Relaxed structures: PtSb2

In PtSb2, every Sb atom was replaced by P, As or Bi. Each began in the structure of PtSb2, and the atoms and the lattice relaxed within its symmetry.

PtBi2 (Pa-3), held on the lattice of PtSb2, relaxed in r2SCAN:
{"group": "Pa-3", "cell": {"a": 6.504}, "sites": [["Bi", "8c", 0.1295, 0.6295, 0.8705], ["Pt", "4a", 0, 0, 0]]}

PtBi2 (Pa-3), held on the lattice of PtSb2, relaxed in PBE:
{"group": "Pa-3", "cell": {"a": 6.553}, "sites": [["Bi", "8c", 0.1303, 0.6303, 0.8697], ["Pt", "4a", 0, 0, 0]]}
